Relaxed structures: Mo2C

Films of Mo2C with (001) faces were cut to different thicknesses. Each has the bulk's composition, and bare surfaces. The in-plane lattice was held at the bulk's, and all atoms relaxed.

The (001) surface of Mo2C (Pbcn), 5.2 Å film, relaxed in PBEsol (GPAW):
12
Lattice="4.7027 0 0 0 6.0074 0 0 0 17.3542" pbc="T T F"
Mo 1.193 0.769 6.808
Mo 1.159 3.773 6.808
C 4.549 2.251 7.26
C 2.505 5.255 7.26
Mo 3.556 0.72 8.243
Mo 3.498 3.723 8.243
Mo 1.205 2.284 9.111
Mo 1.146 5.288 9.111
C 2.198 0.753 10.094
C 0.153 3.756 10.094
Mo 3.544 2.234 10.546
Mo 3.51 5.238 10.546
